Relaxed structures: Ti3Ta3Al2C4

The amount of Hf in Ti3Ta3Al2C4 was varied, by putting it in place of one Ti atom (site 2 of 3) in cells of 36 and 24 atoms. In each cell the atoms and the lattice relaxed.

Hf substituting for Ti (site 2 of 3) in Ti3Ta3Al2C4 (P3m1), 11.1% Hf, relaxed in PBE (Quantum ESPRESSO):
{"group": "P31m", "cell": {"a": 5.381, "c": 18.847}, "sites": [["Al", "1a", 0, 0, 0.2458], ["Al", "1a", 0, 0, 0.7524], ["Al", "2b", "1/3", "2/3", 0.246], ["Al", "2b", "1/3", "2/3", 0.7522], ["C", "3c", 0, 0.3333, 0.0698], ["C", "3c", 0, 0.3387, 0.4289], ["C", "3c", 0, 0.6611, 0.5702], ["C", "3c", 0, 0.6667, 0.9345], ["Hf", "1a", 0, 0, 0.4999], ["Ta", "3c", 0, 0.3334, 0.8712], ["Ta", "3c", 0, 0.3337, 0.6344], ["Ta", "3c", 0, 0.6663, 0.3655], ["Ti", "1a", 0, 0, 0.0007], ["Ti", "2b", "1/3", "2/3", 0.0007], ["Ti", "2b", "1/3", "2/3", 0.5], ["Ti", "3c", 0, 0.6666, 0.1266]]}

Hf substituting for Ti (site 2 of 3) in Ti3Ta3Al2C4 (P3m1), 16.7% Hf, relaxed in PBE (Quantum ESPRESSO):
24
Lattice="1.5567 -2.6962 0 -3.1133 0 0 0 0 -37.716" pbc="T T T"
Ti 0 0 -37.645
C 0 -1.797 -36.399
Ta -1.557 -0.899 -35.209
Al 0 0 -32.972
Ta -1.557 -0.899 -30.749
C 0 -1.797 -29.554
Ti 0 0 -28.287
C -1.557 -0.899 -27.003
Ta 0 -1.797 -25.823
Al 0 0 -23.568
Ti 0 -1.797 -21.322
C -1.557 -0.899 -20.256
Ti 0 0 -18.955
C 0 -1.797 -17.707
Ta -1.557 -0.899 -16.518
Al 0 0 -14.278
Ta -1.557 -0.899 -12.062
C 0 -1.797 -10.848
Hf 0 0 -9.427
C -1.557 -0.899 -7.996
Ta 0 -1.797 -6.794
Al 0 0 -4.548
Ti 0 -1.797 -2.298
C -1.557 -0.899 -1.232
